Relaxed structures: Sn

Films of Sn were cut with (0001), (10-10) or (10-11) faces. Hydrogen caps every broken bond. The in-plane lattice was held at the bulk's, and all atoms relaxed.

The (10-11) surface of Sn (P63/mmc), 8.8 Å film, hydrogen-capped, relaxed in PBEsol (VASP):
16
Lattice="4.6103 0 0 -2.3052 8.5589 0 0 0 24.0387" pbc="T T F"
H 0 5.062 6.51
H 0 7.8 6.941
Sn 0 6.272 7.739
H 0 1.831 8.228
Sn 2.305 6.042 9.313
Sn 0 2.08 9.944
Sn 2.305 3.539 10.627
Sn 2.305 8.115 11.215
Sn 0 7.892 12.824
Sn 2.305 3.909 13.412
Sn 0 5.368 14.095
Sn 2.305 1.406 14.726
H 0 5.617 15.811
Sn 0 1.176 16.3
H 2.305 8.207 17.098
H 0 2.386 17.528
